Relaxed structures: SrCaO4

In SrCaO4, a fraction x of the Sr atoms was replaced by Ba. Every composition used one cell of 12 atoms with 2 of these sites, and the atoms and the lattice relaxed.

SrCaO4 (C2/m), relaxed in r2SCAN (our DFT code):
{"group": "C2/m", "cell": {"a": 6.162, "b": 4.777, "c": 5.593, "beta": 92.6}, "sites": [["Ca", "2d", 0, 0.5, 0.5], ["O", "4i", 0.0872, 0.5, 0.9118], ["O", "4i", 0.1102, 0, 0.4519], ["Sr", "2a", 0, 0, 0]]}

SrCaO4 (C2/m), relaxed in MS1 (VASP) (doubtful: it relaxed to a cell whose proportions differ from the given one's by over 8%):
{"group": "C2/m", "cell": {"a": 6.047, "b": 4.791, "c": 5.95, "beta": 92.38}, "sites": [["Ca", "2d", 0, 0.5, 0.5], ["O", "4i", 0.0804, 0.5, 0.9031], ["O", "4i", 0.1001, 0, 0.425], ["Sr", "2a", 0, 0, 0]]}

SrCaO4 (C2/m), relaxed in r2SCAN+D3(BJ) (our DFT code):
{"group": "C2/m", "cell": {"a": 6.169, "b": 4.766, "c": 5.511, "beta": 92.61}, "sites": [["Ca", "2d", 0, 0.5, 0.5], ["O", "4i", 0.0893, 0.5, 0.9137], ["O", "4i", 0.1122, 0, 0.4581], ["Sr", "2a", 0, 0, 0]]}

BaSrCa2O8 (C2/m), unstable to distortion according to a learned potential, relaxed in PBEsol (our DFT code):
{"group": "C2/m", "cell": {"a": 12.371, "b": 4.921, "c": 6.172, "beta": 117.07}, "sites": [["Ba", "2a", 0, 0, 0], ["Ca", "4i", 0.2497, 0.5, 0.2501], ["O", "4i", 0.0438, 0.5, 0.1307], ["O", "4i", 0.0494, 0, 0.6243], ["O", "4i", 0.2323, 0.5, 0.616], ["O", "4i", 0.2479, 0.5, 0.8659], ["Sr", "2d", 0, 0.5, 0.5]]}

BaSrCa2O8 (C2/m), unstable to distortion according to a learned potential, relaxed in MS1 (VASP):
{"group": "C2/m", "cell": {"a": 12.841, "b": 4.943, "c": 6.288, "beta": 116.88}, "sites": [["Ba", "2a", 0, 0, 0], ["Ca", "4i", 0.2496, 0, 0.7486], ["O", "4i", 0.0452, 0.5, 0.1319], ["O", "4i", 0.0497, 0, 0.6262], ["O", "4i", 0.2202, 0.5, 0.6053], ["O", "4i", 0.2389, 0, 0.1261], ["Sr", "2d", 0, 0.5, 0.5]]}

BaSrCa2O8 (C2/m), unstable to distortion according to a learned potential, relaxed in r2SCAN+D3(BJ) (our DFT code):
{"group": "C2/m", "cell": {"a": 12.356, "b": 4.94, "c": 6.199, "beta": 116.92}, "sites": [["Ba", "2a", 0, 0, 0], ["Ca", "4i", 0.2494, 0.5, 0.25], ["O", "4i", 0.0432, 0.5, 0.1309], ["O", "4i", 0.0497, 0, 0.6236], ["O", "4i", 0.2355, 0.5, 0.6186], ["O", "4i", 0.2435, 0.5, 0.863], ["Sr", "2d", 0, 0.5, 0.5]]}

BaCaO4 (C2/m), relaxed in r2SCAN (our DFT code) (doubtful: two programs disagree under PBEsol):
{"group": "C2/m", "cell": {"a": 6.234, "b": 5.094, "c": 5.639, "beta": 93.09}, "sites": [["Ba", "2a", 0, 0, 0], ["Ca", "2d", 0, 0.5, 0.5], ["O", "4i", 0.0706, 0.5, 0.8998], ["O", "4i", 0.1184, 0, 0.5019]]}

BaCaO4 (C2/m), relaxed in PBEsol (our DFT code) (doubtful: two programs disagree under PBEsol):
{"group": "C2/m", "cell": {"a": 6.198, "b": 5.055, "c": 5.58, "beta": 93.0}, "sites": [["Ba", "2a", 0, 0, 0], ["Ca", "2d", 0, 0.5, 0.5], ["O", "4i", 0.0731, 0.5, 0.9014], ["O", "4i", 0.1181, 0, 0.5008]]}

BaCaO4 (C2/m), relaxed in r2SCAN+D3(BJ) (our DFT code):
{"group": "C2/m", "cell": {"a": 6.208, "b": 5.077, "c": 5.621, "beta": 93.05}, "sites": [["Ba", "2a", 0, 0, 0], ["Ca", "2d", 0, 0.5, 0.5], ["O", "4i", 0.0707, 0.5, 0.8994], ["O", "4i", 0.1188, 0, 0.502]]}
